Relaxed structures: GeSi3

One point defect at a time was put into GeSi3: Si vacancy (site 3 of 6); Si-on-Ge antisite (site 1 of 2); F interstitial. The perfect cell has 32 atoms. Its lattice was held, and the atoms relaxed.

GeSi3 (R3m), relaxed in PBEsol (GPAW):
{"group": "R3m", "cell": {"a": 3.889, "c": 38.061}, "sites": [["Ge", "3a", 0, 0, 0.0618], ["Ge", "3a", 0, 0, 0.8131], ["Si", "3a", 0, 0, 0.125], ["Si", "3a", 0, 0, 0.3119], ["Si", "3a", 0, 0, 0.3736], ["Si", "3a", 0, 0, 0.5631], ["Si", "3a", 0, 0, 0.6251], ["Si", "3a", 0, 0, 0.8764]]}

A neutral Si vacancy (site 3 of 6) in GeSi3 (R3m), 32-atom cell, relaxed in PBEsol (GPAW) (doubtful: the cell, or its vacuum, may be too small for this result):
31
Lattice="7.7777 0 0 -3.8889 -6.7357 0 -3.8889 2.2452 -12.687" pbc="T T T"
Si -5.922 -3.318 -11.905
Si -2.087 -3.338 -11.839
Si -0.098 0.106 -11.839
Si -4.167 0.159 -11.738
Si -0.111 -2.183 -11.218
Si -4.008 -2.129 -11.157
Si -2.106 1.166 -11.157
Si 1.649 1.292 -10.71
Si -0.119 -2.178 -8.896
Si -3.821 -2.376 -8.839
Si -1.798 1.127 -8.839
Si -3.517 -4.707 -8.435
Si -2 -1.092 -8.018
Si 0.696 -4.06 -7.777
Si 1.918 -1.943 -7.777
Ge -3.746 -4.574 -5.821
Ge -1.915 -1.141 -5.613
Ge 0.108 -4.469 -5.496
Ge 1.979 -1.229 -5.496
Si -1.912 -3.389 -4.81
Si 0.034 -0.02 -4.81
Si 3.915 -0.017 -4.806
Si 2.101 -3.46 -4.657
Ge -1.987 -3.344 -2.39
Ge -0.044 0.023 -2.39
Ge 3.846 0.023 -2.398
Ge 1.928 -3.36 -2.211
Si -1.99 -5.588 -1.57
Si 1.894 -5.639 -1.502
Si -0.094 -2.193 -1.47
Si 3.884 -2.191 -1.502

A neutral Si-on-Ge antisite (site 1 of 2) in GeSi3 (R3m), 32-atom cell, relaxed in PBEsol (GPAW):
{"group": "R3m", "cell": {"a": 7.778, "c": 38.061}, "sites": [["Ge", "3a", 0, 0, 0.6869], ["Ge", "9b", 0.1667, 0.3333, 0.7715], ["Ge", "9b", 0.1671, 0.3341, 0.0204], ["Si", "3a", 0, 0, 0.1263], ["Si", "3a", 0, 0, 0.1881], ["Si", "3a", 0, 0, 0.3761], ["Si", "3a", 0, 0, 0.4382], ["Si", "3a", 0, 0, 0.6236], ["Si", "3a", 0, 0, 0.8747], ["Si", "3a", 0, 0, 0.9369], ["Si", "9b", 0, 0.5, 0.9369], ["Si", "9b", 0.0007, 0.5003, 0.1879], ["Si", "9b", 0.0042, 0.5021, 0.126], ["Si", "9b", 0.1667, 0.3334, 0.2083], ["Si", "9b", 0.1667, 0.3335, 0.7084], ["Si", "9b", 0.1668, 0.3337, 0.957]]}

A neutral F interstitial in GeSi3 (R3m), 32-atom cell, relaxed in PBEsol (GPAW):
{"group": "R3m", "cell": {"a": 7.778, "c": 38.061}, "sites": [["F", "3a", 0, 0, 0.3173], ["Ge", "3a", 0, 0, 0.4331], ["Ge", "3a", 0, 0, 0.687], ["Ge", "9b", 0.0021, 0.501, 0.4394], ["Ge", "9b", 0.0131, 0.5065, 0.6874], ["Si", "3a", 0, 0, 0.127], ["Si", "3a", 0, 0, 0.1889], ["Si", "3a", 0, 0, 0.3667], ["Si", "3a", 0, 0, 0.6233], ["Si", "3a", 0, 0, 0.8733], ["Si", "3a", 0, 0, 0.9352], ["Si", "9b", 0.001, 0.5005, 0.3766], ["Si", "9b", 0.0021, 0.501, 0.1879], ["Si", "9b", 0.0055, 0.5027, 0.6233], ["Si", "9b", 0.0084, 0.5042, 0.1262], ["Si", "9b", 0.1668, 0.3336, 0.2706], ["Si", "9b", 0.1673, 0.3346, 0.2086]]}
